Relaxed structures from a DFT study of F on S's site in MoS2 (R3m)

They can include metastable forms and reference structures, such as a clean host or a free molecule. Learned potentials proposed many of the starting structures, and made any amorphous part.

A periodic cell (FMo16S31, charge +1), relaxed in r2SCAN+rVV10:
48
Lattice="6.3508 -3.6667 -6.1949 0 7.3333 -6.1949 6.3508 3.6667 6.1949" pbc="T T T"
S 4.784 0.939 -7.751
S 7.921 0.939 -7.752
S 3.21 3.67 -7.752
S 9.494 3.669 -7.753
S 4.776 6.384 -7.752
S 7.927 6.384 -7.752
F 6.352 3.665 -7.429
Mo 3.199 1.847 -6.191
Mo 6.352 1.839 -6.183
Mo 9.506 1.846 -6.191
Mo 4.771 4.579 -6.18
Mo 7.932 4.578 -6.181
Mo 6.352 7.307 -6.192
S 6.352 -1.843 -4.671
S 1.58 6.42 -4.674
S 11.123 6.419 -4.673
S 4.79 0.9 -4.646
S 7.913 0.9 -4.647
S 3.179 3.694 -4.642
S 6.352 3.665 -4.629
S 9.524 3.695 -4.643
S 4.739 6.404 -4.646
S 7.965 6.403 -4.646
S 3.183 1.836 -1.576
S 6.352 1.82 -1.551
S 9.522 1.836 -1.575
S 4.751 4.591 -1.552
S 7.954 4.591 -1.552
S 6.352 7.325 -1.575
Mo 3.174 -0.004 -0.03
Mo 9.529 -0.005 -0.029
Mo 1.584 2.747 -0.029
Mo 4.759 2.748 -0.007
Mo 7.945 2.748 -0.007
Mo 11.121 2.747 -0.028
Mo 6.352 5.505 -0.008
Mo 4.761 8.251 -0.028
Mo 7.942 8.251 -0.028
S 3.165 1.825 1.534
S 6.352 1.827 1.546
S 9.539 1.825 1.535
S 4.758 4.587 1.548
S 7.947 4.587 1.548
S 6.352 7.344 1.535
S 4.761 2.746 4.606
S 7.942 2.745 4.605
S 6.352 5.501 4.604
Mo 6.352 3.666 6.154

A periodic cell (FMo16S31, charge -1), relaxed in r2SCAN+rVV10:
48
Lattice="6.3508 -3.6667 -6.1949 0 7.3333 -6.1949 6.3508 3.6667 6.1949" pbc="T T T"
S 3.228 3.617 -7.761
S 9.475 3.611 -7.758
S 4.772 6.406 -7.758
S 7.931 6.401 -7.756
S 6.351 -1.83 -7.739
S 4.837 0.955 -7.687
S 7.877 0.952 -7.69
F 6.344 4.125 -7.715
Mo 3.206 1.812 -6.169
Mo 9.499 1.807 -6.163
Mo 4.824 4.56 -6.234
Mo 7.878 4.554 -6.232
Mo 3.174 7.315 -6.214
Mo 6.352 7.311 -6.193
Mo 9.53 7.315 -6.214
Mo 6.361 1.746 -6.007
S 3.212 3.689 -4.669
S 9.492 3.689 -4.668
S 1.588 6.385 -4.671
S 4.756 6.364 -4.662
S 7.949 6.362 -4.663
S 11.115 6.386 -4.67
S 6.351 -1.886 -4.647
S 7.971 0.843 -4.559
S 4.727 0.85 -4.56
S 6.352 3.651 -4.632
S 6.351 7.301 -1.571
S 3.175 1.835 -1.55
S 6.353 1.819 -1.547
S 9.53 1.836 -1.55
S 4.743 4.566 -1.531
S 7.96 4.567 -1.534
Mo 1.597 2.724 0.023
Mo 4.766 2.728 0.013
Mo 7.94 2.729 0.012
Mo 11.107 2.726 0.024
Mo 6.352 5.48 -0.002
Mo 4.746 8.234 -0.038
Mo 7.956 8.234 -0.039
Mo 6.351 10.97 -0.025
S 6.352 7.335 1.52
S 3.183 1.791 1.563
S 6.353 1.806 1.565
S 9.521 1.792 1.563
S 4.768 4.569 1.563
S 7.939 4.572 1.56
S 4.756 2.733 4.608
S 7.946 2.734 4.608

A periodic cell (FMo16S31, charge -1, atomic moments summing to 1.8 μB), relaxed in r2SCAN+rVV10:
48
Lattice="6.3508 -3.6667 -6.1949 0 7.3333 -6.1949 6.3508 3.6667 6.1949" pbc="T T T"
S 7.926 0.928 -7.769
S 9.514 3.675 -7.761
S 3.222 3.678 -7.742
S 4.772 6.374 -7.744
F 6.579 3.505 -7.554
Mo 6.33 1.81 -6.218
Mo 7.953 4.605 -6.202
Mo 4.689 4.629 -6.098
S 6.341 -1.833 -4.682
S 4.777 0.902 -4.665
S 7.921 0.917 -4.671
S 6.347 3.669 -4.679
S 9.525 3.676 -4.669
S 1.576 6.427 -4.666
S 7.953 6.417 -4.666
S 11.111 6.428 -4.676
S 3.131 3.651 -4.61
S 4.75 6.471 -4.612
S 7.91 -0.937 -1.584
S 3.18 1.835 -1.578
S 6.342 1.827 -1.576
S 9.516 1.837 -1.596
S 4.76 4.591 -1.577
S 7.941 4.594 -1.574
S 11.112 4.612 -1.597
S 6.358 7.331 -1.574
Mo 3.178 0.012 -0.013
Mo 6.348 -0.003 -0.021
Mo 9.519 -0.003 -0.045
Mo 7.935 2.75 -0.034
Mo 1.58 2.754 -0.038
Mo 4.766 2.76 -0.024
Mo 11.111 2.756 -0.048
Mo 3.175 5.5 -0.021
Mo 6.349 5.498 -0.021
Mo 9.537 5.5 -0.019
Mo 7.936 8.241 -0.009
Mo 4.762 8.254 -0.029
S 6.352 1.839 1.527
S 9.529 1.831 1.509
S 3.165 1.853 1.529
S 4.76 4.585 1.534
S 7.941 4.576 1.527
S 6.335 7.335 1.535
S 4.761 2.747 4.605
S 7.949 2.743 4.627
S 6.348 5.5 4.601
Mo 6.347 3.667 6.157

A periodic cell (FMo16S31, atomic moments summing to 0.9 μB), relaxed in r2SCAN+rVV10:
48
Lattice="6.3508 -3.6667 -6.1949 0 7.3333 -6.1949 6.3508 3.6667 6.1949" pbc="T T T"
S 3.215 3.642 -7.757
S 9.489 3.643 -7.758
S 4.771 6.398 -7.755
S 7.933 6.398 -7.755
S 4.805 0.927 -7.716
S 7.898 0.927 -7.716
F 6.351 3.939 -7.547
Mo 3.2 1.824 -6.185
Mo 9.504 1.824 -6.186
Mo 4.787 4.578 -6.207
Mo 7.916 4.578 -6.208
Mo 3.178 7.316 -6.212
Mo 6.352 7.305 -6.187
Mo 9.527 7.316 -6.212
Mo 6.351 1.744 -6.078
S 6.352 3.639 -4.656
S 3.195 3.685 -4.656
S 9.508 3.685 -4.657
S 1.586 6.394 -4.664
S 11.118 6.394 -4.664
S 6.352 -1.871 -4.644
S 4.74 0.859 -4.587
S 7.964 0.86 -4.588
S 4.748 6.381 -4.645
S 7.956 6.381 -4.645
S 3.178 1.828 -1.556
S 9.526 1.828 -1.555
S 6.352 7.31 -1.573
S 6.352 1.813 -1.545
S 4.75 4.57 -1.545
S 7.954 4.57 -1.544
Mo 1.596 2.725 0.01
Mo 4.763 2.732 0.007
Mo 7.941 2.732 0.007
Mo 11.108 2.725 0.011
Mo 6.352 5.487 -0.006
Mo 4.755 8.236 -0.031
Mo 7.95 8.236 -0.031
Mo 6.352 10.98 -0.021
S 6.352 7.331 1.53
S 3.182 1.799 1.559
S 6.352 1.813 1.56
S 9.523 1.799 1.559
S 4.762 4.578 1.553
S 7.942 4.577 1.553
S 4.762 2.738 4.616
S 7.942 2.737 4.616
S 6.352 5.495 4.642

A periodic cell (FMo16S31, charge +1), relaxed in r2SCAN+rVV10:
48
Lattice="6.3508 -3.6667 -6.1949 0 7.3333 -6.1949 6.3508 3.6667 6.1949" pbc="T T T"
Mo 6.353 3.665 -12.365
S 3.181 3.693 -7.755
S 6.353 3.665 -7.766
S 9.525 3.692 -7.754
S 4.742 6.405 -7.751
S 7.963 6.405 -7.751
S 6.353 -1.84 -7.73
S 4.791 0.903 -7.749
S 7.917 0.903 -7.748
S 1.584 6.418 -7.729
S 11.121 6.417 -7.729
Mo 4.77 -0.918 -6.176
Mo 7.936 -0.919 -6.176
Mo 3.198 1.845 -6.205
Mo 6.353 1.841 -6.212
Mo 9.507 1.845 -6.203
Mo 1.592 4.583 -6.178
Mo 4.772 4.579 -6.218
Mo 7.934 4.58 -6.217
Mo 11.113 4.584 -6.177
Mo 3.175 7.329 -6.175
Mo 6.353 7.308 -6.204
Mo 9.531 7.329 -6.176
F 6.353 3.668 -4.966
S 6.353 -1.834 -4.616
S 4.783 0.938 -4.645
S 7.922 0.937 -4.644
S 3.208 3.67 -4.645
S 9.497 3.67 -4.643
S 1.59 6.412 -4.618
S 4.775 6.385 -4.645
S 7.93 6.387 -4.645
S 11.115 6.413 -4.617
S 3.17 1.828 -1.54
S 6.353 1.832 -1.546
S 9.537 1.828 -1.541
S 4.762 4.584 -1.548
S 7.943 4.584 -1.55
S 6.352 7.339 -1.542
Mo 4.76 2.748 0.008
Mo 7.946 2.748 0.007
Mo 6.353 5.505 0.008
S 3.18 1.834 1.569
S 6.354 1.818 1.551
S 9.526 1.835 1.569
S 4.751 4.592 1.553
S 7.956 4.592 1.552
S 6.353 7.329 1.568

A periodic cell (FMo16S31, charge -1), relaxed in r2SCAN+rVV10:
48
Lattice="6.3508 -3.6667 -6.1949 0 7.3333 -6.1949 6.3508 3.6667 6.1949" pbc="T T T"
S 6.352 3.656 -7.763
S 3.215 3.688 -7.725
S 9.49 3.688 -7.728
S 4.759 6.37 -7.733
S 7.947 6.368 -7.733
Mo 6.365 1.749 -6.394
Mo 1.607 4.567 -6.164
Mo 4.824 4.565 -6.16
Mo 7.878 4.558 -6.163
Mo 11.096 4.567 -6.165
Mo 3.174 7.316 -6.182
Mo 6.353 7.314 -6.201
Mo 9.531 7.317 -6.182
S 6.352 -1.832 -4.664
S 4.842 0.957 -4.713
S 7.877 0.951 -4.71
F 6.345 4.132 -4.687
S 3.228 3.616 -4.637
S 9.475 3.609 -4.64
S 1.593 6.4 -4.615
S 4.77 6.411 -4.637
S 7.935 6.406 -4.638
S 11.11 6.4 -4.615
S 3.188 1.79 -1.569
S 6.355 1.808 -1.569
S 9.519 1.793 -1.569
S 1.621 4.509 -1.644
S 11.079 4.518 -1.641
S 4.773 4.565 -1.567
S 7.938 4.568 -1.564
S 6.352 7.33 -1.524
S 4.761 10.051 -1.532
S 7.943 10.051 -1.532
Mo 1.599 2.724 -0.034
Mo 4.767 2.727 -0.016
Mo 7.941 2.728 -0.014
Mo 11.107 2.726 -0.034
Mo 3.151 5.469 -0.04
Mo 6.354 5.477 -0.002
Mo 9.555 5.476 -0.033
Mo 6.352 10.969 0.013
S 3.174 1.833 1.546
S 6.353 1.819 1.545
S 9.533 1.834 1.547
S 4.743 4.567 1.528
S 7.963 4.567 1.532
S 6.351 7.303 1.564
S 6.351 5.445 4.635

A periodic cell (FMo16S31, charge -1, atomic moments summing to 1.8 μB), relaxed in r2SCAN+rVV10:
48
Lattice="6.3508 -3.6667 -6.1949 0 7.3333 -6.1949 6.3508 3.6667 6.1949" pbc="T T T"
Mo 6.352 3.662 -12.374
S 3.198 3.692 -7.73
S 6.358 3.662 -7.734
S 1.593 6.413 -7.723
S 4.751 6.398 -7.732
Mo 6.347 1.783 -6.283
Mo 7.979 4.587 -6.263
Mo 3.198 1.834 -6.199
Mo 1.595 4.581 -6.171
Mo 4.776 4.59 -6.168
Mo 3.179 7.329 -6.169
Mo 6.349 7.321 -6.189
F 6.18 3.841 -4.779
S 4.8 0.945 -4.656
S 7.913 0.956 -4.664
S 9.497 3.656 -4.651
S 7.933 6.371 -4.654
S 6.35 -1.828 -4.634
S 3.196 3.655 -4.631
S 1.585 6.414 -4.616
S 4.775 6.413 -4.621
S 11.108 6.41 -4.633
S 7.948 -0.907 -1.57
S 9.528 1.827 -1.554
S 1.604 4.55 -1.583
S 4.778 4.573 -1.552
S 11.101 4.552 -1.592
S 3.205 7.334 -1.574
S 0.003 1.821 -1.541
S 3.184 1.821 -1.537
S 6.353 1.826 -1.547
S 7.946 4.58 -1.548
S 6.367 7.333 -1.541
S 4.77 10.082 -1.542
Mo 9.526 0.001 0.003
Mo 1.591 2.747 0.005
Mo 4.777 2.748 0.01
Mo 7.943 2.744 0.003
Mo 11.111 2.747 0
Mo 3.178 5.498 -0.014
Mo 6.358 5.492 0.008
Mo 4.768 8.244 0.006
S 3.181 1.842 1.568
S 6.36 1.821 1.56
S 9.527 1.832 1.563
S 4.76 4.587 1.555
S 7.956 4.582 1.553
S 6.348 7.323 1.568

A periodic cell (FMo16S31, atomic moments summing to 0.9 μB), relaxed in r2SCAN+rVV10:
48
Lattice="6.3508 -3.6667 -6.1949 0 7.3333 -6.1949 6.3508 3.6667 6.1949" pbc="T T T"
S 4.751 6.383 -7.752
S 7.955 6.383 -7.753
S 6.353 3.641 -7.74
S 3.198 3.683 -7.739
S 9.508 3.683 -7.739
Mo 6.352 1.747 -6.319
Mo 3.199 1.822 -6.212
Mo 9.506 1.823 -6.211
Mo 1.6 4.569 -6.174
Mo 4.788 4.579 -6.19
Mo 7.918 4.58 -6.19
Mo 11.106 4.569 -6.174
Mo 3.179 7.317 -6.187
Mo 6.353 7.307 -6.211
Mo 9.527 7.317 -6.187
F 6.353 3.943 -4.849
S 6.353 -1.839 -4.653
S 4.806 0.927 -4.681
S 7.899 0.927 -4.68
S 3.215 3.642 -4.641
S 9.491 3.643 -4.64
S 1.591 6.404 -4.625
S 4.771 6.401 -4.642
S 7.935 6.402 -4.642
S 11.115 6.405 -4.626
S 3.186 1.802 -1.565
S 6.353 1.818 -1.564
S 9.521 1.802 -1.565
S 1.615 4.528 -1.613
S 11.091 4.527 -1.613
S 4.766 4.575 -1.554
S 7.939 4.574 -1.555
S 6.353 7.326 -1.535
S 4.766 10.059 -1.54
S 7.94 10.059 -1.54
Mo 1.598 2.725 -0.019
Mo 4.763 2.732 -0.008
Mo 7.942 2.732 -0.009
Mo 11.108 2.726 -0.019
Mo 6.353 5.486 0.005
Mo 6.353 10.98 0.008
S 6.353 1.811 1.543
S 4.749 4.57 1.544
S 7.957 4.57 1.543
S 3.178 1.825 1.55
S 9.528 1.825 1.55
S 6.353 7.313 1.566
S 6.353 5.464 4.635

A periodic cell (FMo32S63, charge +1), relaxed in r2SCAN+rVV10:
96
Lattice="-12.7017 0 0 -6.3508 -11 0 -6.3508 -3.6667 12.3898" pbc="T T T"
S -15.878 -9.166 1.548
S -9.526 -9.166 1.548
S -6.351 -9.166 1.547
S -7.94 -6.416 1.547
S -4.763 -6.416 1.547
S -12.702 -3.665 1.548
S -9.527 -3.666 1.547
S -6.351 -3.666 1.547
S -3.175 -3.666 1.547
S -11.114 -0.916 1.547
S -7.939 -0.915 1.547
S -4.763 -0.915 1.547
S -1.588 -0.916 1.547
S -12.702 -9.166 1.551
S -14.29 -6.416 1.551
S -11.114 -6.416 1.55
S -19.052 -11 4.61
S -15.879 -10.981 4.624
S -12.702 -10.993 4.641
S -9.523 -10.981 4.624
S -17.45 -8.262 4.624
S -7.954 -8.261 4.625
S -14.287 -8.249 4.643
S -11.116 -8.249 4.642
S -15.871 -5.503 4.641
S -12.702 -5.502 4.642
S -9.532 -5.504 4.64
S -6.35 -5.504 4.636
S -14.27 -2.757 4.625
S -11.131 -2.758 4.626
S -7.942 -2.748 4.636
S -4.759 -2.747 4.635
Mo -22.209 -12.822 6.177
Mo -15.896 -12.822 6.177
Mo -12.702 -12.826 6.19
Mo -17.472 -10.087 6.156
Mo -14.295 -10.082 6.2
Mo -11.11 -10.081 6.199
Mo -7.932 -10.087 6.158
Mo -19.053 -7.355 6.176
Mo -15.88 -7.338 6.2
Mo -12.702 -7.333 6.2
Mo -9.527 -7.338 6.199
Mo -17.459 -4.586 6.19
Mo -14.286 -4.58 6.199
Mo -11.119 -4.58 6.199
Mo -7.945 -4.586 6.189
Mo -12.702 -1.825 6.158
F -19.053 -11 7.41
S -15.915 -10.995 7.735
S -12.702 -11 7.749
S -9.491 -10.995 7.734
S -17.479 -8.285 7.734
S -7.926 -8.284 7.734
S -15.877 -5.5 7.749
S -9.526 -5.5 7.749
S -6.351 -5.513 7.737
S -14.267 -2.721 7.735
S -11.137 -2.722 7.734
S -7.95 -2.743 7.737
S -4.751 -2.743 7.738
S -14.291 -8.251 7.755
S -11.114 -8.251 7.755
S -12.702 -5.499 7.756
S -22.226 -12.831 10.831
S -19.052 -12.826 10.83
S -15.879 -12.831 10.83
S -12.701 -12.833 10.83
S -20.635 -10.086 10.83
S -17.47 -10.086 10.83
S -14.291 -10.084 10.831
S -11.112 -10.084 10.831
S -19.052 -7.335 10.83
S -15.879 -7.333 10.831
S -12.701 -7.332 10.832
S -9.524 -7.333 10.831
S -17.465 -4.582 10.83
S -14.289 -4.58 10.831
S -11.114 -4.58 10.831
S -7.938 -4.582 10.83
Mo -19.053 -14.662 12.382
Mo -20.641 -11.915 12.387
Mo -17.466 -11.916 12.387
Mo -14.29 -11.916 12.383
Mo -11.115 -11.916 12.383
Mo -19.053 -9.165 12.387
Mo -15.881 -9.167 12.382
Mo -12.703 -9.167 12.383
Mo -9.524 -9.167 12.382
Mo -17.466 -6.415 12.383
Mo -14.291 -6.415 12.382
Mo -11.114 -6.415 12.383
Mo -7.939 -6.415 12.383
Mo -15.878 -3.665 12.383
Mo -9.526 -3.665 12.383
Mo -6.352 -3.665 12.383

A periodic cell (FMo32S63, charge -1), relaxed in r2SCAN+rVV10:
96
Lattice="-12.7017 0 0 -6.3508 -11 0 -6.3508 -3.6667 12.3898" pbc="T T T"
S -15.876 -9.166 1.546
S -12.7 -9.167 1.547
S -9.524 -9.166 1.546
S -6.349 -9.165 1.545
S -14.29 -6.416 1.547
S -11.111 -6.416 1.547
S -7.936 -6.418 1.541
S -4.762 -6.418 1.541
S -12.7 -3.666 1.548
S -9.521 -3.669 1.541
S -6.349 -3.668 1.542
S -3.178 -3.669 1.541
S -11.112 -0.916 1.55
S -7.936 -0.916 1.546
S -4.763 -0.916 1.546
S -1.586 -0.916 1.55
S -19.054 -10.999 4.642
S -15.887 -5.52 4.631
S -12.702 -5.527 4.636
S -9.515 -5.52 4.631
S -6.35 -5.508 4.635
S -14.325 -2.791 4.569
S -11.077 -2.794 4.566
S -7.933 -2.744 4.635
S -4.765 -2.743 4.637
S -15.911 -10.967 4.669
S -12.702 -10.985 4.672
S -9.493 -10.966 4.671
S -17.462 -8.284 4.661
S -14.294 -8.264 4.662
S -11.111 -8.264 4.662
S -7.942 -8.282 4.661
Mo -12.696 -1.891 6.021
Mo -20.584 -10.087 6.236
Mo -17.522 -10.093 6.234
Mo -14.308 -10.082 6.228
Mo -11.096 -10.082 6.228
Mo -19.053 -7.336 6.197
Mo -15.876 -7.331 6.207
Mo -12.702 -7.344 6.208
Mo -9.528 -7.33 6.207
Mo -14.298 -4.589 6.167
Mo -11.105 -4.59 6.166
Mo -7.938 -4.584 6.186
Mo -4.762 -4.584 6.186
Mo -15.856 -1.838 6.175
Mo -9.545 -1.84 6.172
Mo -6.35 -1.836 6.199
F -19.06 -10.536 7.703
S -15.872 -5.481 7.747
S -12.701 -5.485 7.729
S -9.53 -5.481 7.747
S -6.35 -5.495 7.744
S -14.224 -2.699 7.694
S -11.173 -2.701 7.696
S -7.956 -2.748 7.736
S -4.745 -2.748 7.737
S -15.93 -11.03 7.765
S -12.702 -11.008 7.764
S -9.475 -11.027 7.765
S -17.469 -8.243 7.756
S -14.296 -8.245 7.771
S -11.108 -8.245 7.771
S -7.935 -8.239 7.757
S -22.223 -12.835 10.825
S -19.051 -12.826 10.821
S -15.879 -12.835 10.826
S -12.7 -12.837 10.823
S -20.632 -10.085 10.824
S -17.469 -10.085 10.824
S -14.29 -10.086 10.822
S -11.111 -10.086 10.822
S -19.051 -7.333 10.829
S -15.877 -7.332 10.825
S -12.7 -7.332 10.822
S -9.523 -7.332 10.824
S -17.464 -4.583 10.828
S -14.288 -4.579 10.823
S -11.112 -4.579 10.823
S -7.937 -4.583 10.828
Mo -20.637 -11.916 12.381
Mo -17.464 -11.916 12.381
Mo -14.288 -11.919 12.377
Mo -11.112 -11.92 12.377
Mo -19.051 -9.167 12.383
Mo -15.877 -9.168 12.376
Mo -12.7 -9.167 12.375
Mo -9.523 -9.168 12.376
Mo -17.463 -6.416 12.382
Mo -14.286 -6.414 12.377
Mo -11.114 -6.414 12.377
Mo -7.937 -6.416 12.382
Mo -15.874 -3.667 12.381
Mo -12.7 -3.664 12.378
Mo -9.526 -3.667 12.382
Mo -6.349 -3.666 12.383

A periodic cell (FMo32S63, atomic moments summing to 0.9 μB), relaxed in r2SCAN+rVV10:
96
Lattice="-12.7017 0 0 -6.3508 -11 0 -6.3508 -3.6667 12.3898" pbc="T T T"
S -15.878 -9.163 1.55
S -9.526 -9.163 1.549
S -6.351 -9.163 1.55
S -7.939 -6.414 1.548
S -4.764 -6.414 1.548
S -9.524 -3.665 1.547
S -6.351 -3.664 1.547
S -3.178 -3.665 1.547
S -7.938 -0.913 1.548
S -4.764 -0.913 1.548
S -12.702 -9.163 1.551
S -14.291 -6.413 1.552
S -11.113 -6.413 1.552
S -12.702 -3.663 1.552
S -11.114 -0.914 1.551
S -1.588 -0.914 1.551
S -19.052 -11.016 4.648
S -17.456 -8.268 4.642
S -7.946 -8.267 4.642
S -15.885 -5.513 4.635
S -12.701 -5.516 4.638
S -9.519 -5.514 4.635
S -6.351 -5.502 4.636
S -14.321 -2.786 4.582
S -11.082 -2.787 4.583
S -7.938 -2.744 4.641
S -4.764 -2.744 4.641
S -15.894 -10.974 4.651
S -12.701 -10.99 4.66
S -9.507 -10.972 4.651
S -14.29 -8.255 4.654
S -11.112 -8.255 4.654
Mo -12.703 -1.911 6.067
Mo -22.215 -12.825 6.184
Mo -15.892 -12.825 6.184
Mo -12.702 -12.83 6.198
Mo -20.617 -10.074 6.199
Mo -17.488 -10.075 6.198
Mo -14.302 -10.08 6.215
Mo -11.102 -10.079 6.215
Mo -15.883 -7.33 6.204
Mo -12.702 -7.336 6.203
Mo -9.521 -7.332 6.204
Mo -6.351 -7.338 6.188
Mo -17.463 -4.585 6.191
Mo -14.297 -4.587 6.177
Mo -11.108 -4.587 6.179
Mo -7.942 -4.585 6.19
F -19.053 -10.717 7.537
S -17.472 -8.255 7.748
S -7.931 -8.255 7.75
S -15.875 -5.489 7.749
S -12.702 -5.49 7.74
S -9.529 -5.491 7.749
S -6.351 -5.501 7.743
S -14.251 -2.718 7.714
S -11.154 -2.717 7.714
S -7.95 -2.746 7.741
S -4.752 -2.746 7.741
S -15.918 -11.006 7.752
S -12.702 -11.002 7.757
S -9.486 -11.007 7.752
S -14.293 -8.245 7.761
S -11.111 -8.246 7.762
S -22.226 -12.83 10.832
S -19.052 -12.823 10.829
S -15.879 -12.83 10.831
S -12.702 -12.832 10.831
S -20.634 -10.082 10.83
S -17.471 -10.082 10.83
S -14.291 -10.082 10.83
S -11.112 -10.082 10.83
S -19.052 -7.332 10.833
S -15.879 -7.331 10.83
S -12.701 -7.33 10.83
S -9.524 -7.331 10.831
S -17.465 -4.581 10.833
S -14.29 -4.578 10.831
S -11.114 -4.578 10.831
S -7.938 -4.581 10.833
Mo -22.229 -14.663 12.385
Mo -19.053 -14.66 12.382
Mo -15.877 -14.663 12.385
Mo -12.702 -14.663 12.386
Mo -20.641 -11.912 12.387
Mo -17.465 -11.913 12.387
Mo -14.29 -11.914 12.383
Mo -11.115 -11.914 12.384
Mo -19.053 -9.163 12.388
Mo -15.88 -9.165 12.381
Mo -12.703 -9.165 12.382
Mo -9.525 -9.165 12.382
Mo -17.466 -6.414 12.386
Mo -14.29 -6.413 12.382
Mo -11.115 -6.413 12.382
Mo -7.939 -6.414 12.386

A periodic cell (FMo16S31, atomic moments summing to 0.9 μB), relaxed in r2SCAN+rVV10:
48
Lattice="6.3508 -3.6667 -6.1949 0 7.3333 -6.1949 6.3508 3.6667 6.1949" pbc="T T T"
Mo 6.354 3.666 -12.363
S 6.363 3.671 -7.753
S 6.355 -1.832 -7.718
S 4.788 0.917 -7.736
S 7.915 0.906 -7.725
S 3.184 3.688 -7.749
S 1.589 6.421 -7.718
S 4.743 6.409 -7.742
Mo 7.978 4.647 -6.327
Mo 4.769 -0.91 -6.167
Mo 7.938 -0.917 -6.158
Mo 3.193 1.843 -6.197
Mo 6.348 1.834 -6.178
Mo 9.518 1.829 -6.196
Mo 1.593 4.577 -6.178
Mo 4.785 4.576 -6.21
Mo 3.186 7.319 -6.162
F 6.236 3.455 -4.89
S 9.456 3.693 -4.681
S 7.915 6.377 -4.661
S 6.35 -1.837 -4.607
S 4.768 0.928 -4.626
S 7.934 0.94 -4.629
S 3.215 3.678 -4.643
S 1.591 6.406 -4.615
S 4.805 6.382 -4.635
S 11.098 6.405 -4.639
S 7.961 -0.854 -1.607
S 6.348 1.857 -1.552
S 4.767 4.579 -1.55
S 7.942 4.59 -1.555
S 3.211 7.319 -1.6
S 6.365 7.34 -1.552
S 3.17 1.829 -1.518
S 9.541 1.855 -1.542
Mo 6.354 -0.004 -0.011
Mo 9.524 0.01 -0.001
Mo 4.769 2.755 0.016
Mo 7.947 2.758 0.004
Mo 6.356 5.506 0.003
Mo 4.767 8.243 -0.01
S 3.189 1.83 1.58
S 6.36 1.827 1.552
S 9.52 1.833 1.568
S 4.762 4.595 1.558
S 7.948 4.595 1.555
S 6.339 7.328 1.564
S 4.774 2.762 4.654

A periodic cell (FMo32S63, atomic moments summing to 0.9 μB), relaxed in r2SCAN+rVV10:
96
Lattice="-12.7017 0 0 -6.3508 -11 0 -6.3508 -3.6667 12.3898" pbc="T T T"
S -12.703 -9.166 1.548
S -9.527 -9.163 1.546
S -14.294 -6.411 1.548
S -11.115 -6.412 1.547
S -7.941 -6.41 1.543
S -4.765 -6.408 1.543
S -12.704 -3.661 1.547
S -9.526 -3.664 1.543
S -6.352 -3.661 1.541
S -3.178 -3.662 1.541
S -7.936 -0.914 1.542
S -4.765 -0.913 1.541
S -1.591 -0.913 1.547
S -15.88 -9.163 1.552
S -6.353 -9.162 1.552
S -11.115 -0.912 1.551
S -19.041 -10.992 4.647
S -15.832 -11.009 4.587
S -12.683 -10.998 4.643
S -9.511 -10.97 4.649
S -17.451 -8.211 4.585
S -14.274 -8.245 4.64
S -15.866 -5.484 4.64
S -6.356 -5.499 4.645
S -7.944 -2.754 4.648
S -14.257 -2.749 4.647
S -4.757 -2.745 4.64
S -7.955 -8.283 4.657
S -11.109 -8.248 4.663
S -12.696 -5.497 4.661
S -9.536 -5.508 4.668
S -11.145 -2.749 4.654
Mo -17.404 -10.05 6.075
Mo -22.219 -12.824 6.191
Mo -19.072 -12.811 6.201
Mo -15.893 -12.823 6.189
Mo -12.7 -12.828 6.197
Mo -20.637 -10.107 6.206
Mo -14.283 -10.088 6.181
Mo -11.116 -10.083 6.213
Mo -19.054 -7.35 6.185
Mo -15.878 -7.323 6.178
Mo -12.7 -7.331 6.21
Mo -9.527 -7.345 6.223
Mo -17.46 -4.582 6.195
Mo -14.292 -4.58 6.209
Mo -11.124 -4.574 6.221
Mo -7.94 -4.584 6.204
F -19.258 -11.155 7.541
S -15.925 -10.985 7.718
S -17.474 -8.299 7.713
S -14.299 -8.255 7.74
S -6.347 -5.514 7.744
S -7.949 -2.741 7.746
S -4.757 -2.746 7.748
S -12.715 -11.003 7.757
S -9.52 -11.004 7.757
S -11.121 -8.256 7.773
S -7.915 -8.281 7.755
S -15.885 -5.508 7.753
S -12.71 -5.5 7.77
S -9.524 -5.498 7.767
S -14.288 -2.738 7.751
S -11.135 -2.708 7.754
S -22.228 -12.828 10.833
S -19.053 -12.826 10.827
S -15.878 -12.826 10.829
S -12.702 -12.83 10.832
S -20.633 -10.081 10.827
S -17.476 -10.085 10.827
S -14.293 -10.082 10.826
S -11.113 -10.083 10.826
S -19.052 -7.331 10.83
S -15.882 -7.33 10.826
S -12.703 -7.329 10.823
S -9.523 -7.329 10.825
S -17.466 -4.578 10.832
S -14.293 -4.577 10.826
S -11.113 -4.576 10.824
S -7.936 -4.577 10.829
Mo -22.23 -14.662 12.384
Mo -19.054 -14.661 12.377
Mo -15.878 -14.661 12.38
Mo -12.703 -14.662 12.386
Mo -20.642 -11.912 12.385
Mo -17.468 -11.913 12.384
Mo -14.291 -11.912 12.383
Mo -11.116 -11.912 12.385
Mo -19.055 -9.163 12.386
Mo -15.882 -9.164 12.377
Mo -12.704 -9.162 12.376
Mo -9.526 -9.163 12.377
Mo -17.467 -6.412 12.383
Mo -14.292 -6.412 12.376
Mo -11.115 -6.411 12.375
Mo -7.939 -6.411 12.381
